Relaxed structures: Au3Cu

In strained Au3Cu, one Au atom in 24 (site 1 of 2) was replaced by Zn, Pd or In. All runs used one cell of 32 atoms, in which the atoms and the lattice normal to the strained plane relaxed.

Au3Cu (P4/mmm), under +1.5% of biaxial strain in the (001) plane, relaxed in PBE (GPAW) (doubtful):
{"group": "P4/mmm", "cell": {"a": 4.106, "c": 4.002}, "sites": [["Au", "1c", 0.5, 0.5, 0], ["Au", "2e", 0, 0.5, 0.5], ["Cu", "1a", 0, 0, 0]]}

Zn substituting for Au (site 1 of 2) in Au3Cu (P4/mmm), under +1.5% of biaxial strain in the (001) plane, 1 in 24, relaxed in PBE (GPAW):
{"group": "I4/mmm", "cell": {"a": 8.211, "c": 15.907}, "sites": [["Au", "2b", 0, 0, 0.5], ["Au", "4c", 0, 0.5, 0], ["Au", "4d", 0, 0.5, 0.25], ["Au", "4e", 0, 0, 0.2482], ["Au", "16n", 0, 0.2466, 0.1207], ["Au", "16n", 0, 0.2503, 0.3739], ["Cu", "8f", 0.25, 0.25, 0.25], ["Cu", "8h", 0.2476, 0.2476, 0.5], ["Zn", "2a", 0, 0, 0]]}

Pd substituting for Au (site 1 of 2) in Au3Cu (P4/mmm), under +1.5% of biaxial strain in the (001) plane, 1 in 24, relaxed in PBE (GPAW):
{"group": "I4/mmm", "cell": {"a": 8.211, "c": 15.917}, "sites": [["Au", "2b", 0, 0, 0.5], ["Au", "4c", 0, 0.5, 0], ["Au", "4d", 0, 0.5, 0.25], ["Au", "4e", 0, 0, 0.2499], ["Au", "16n", 0, 0.2483, 0.1238], ["Au", "16n", 0, 0.2503, 0.3751], ["Cu", "8f", 0.25, 0.25, 0.25], ["Cu", "8h", 0.247, 0.247, 0], ["Pd", "2a", 0, 0, 0]]}

In substituting for Au (site 1 of 2) in Au3Cu (P4/mmm), under +1.5% of biaxial strain in the (001) plane, 1 in 24, relaxed in PBE (GPAW) (doubtful):
{"group": "I4/mmm", "cell": {"a": 8.211, "c": 16.101}, "sites": [["Au", "2b", 0, 0, 0.5], ["Au", "4c", 0, 0.5, 0], ["Au", "4d", 0, 0.5, 0.25], ["Au", "4e", 0, 0, 0.2489], ["Au", "16n", 0, 0.2496, 0.3741], ["Au", "16n", 0, 0.2507, 0.1242], ["Cu", "8f", 0.25, 0.25, 0.25], ["Cu", "8h", 0.2446, 0.2446, 0.5], ["In", "2a", 0, 0, 0]]}
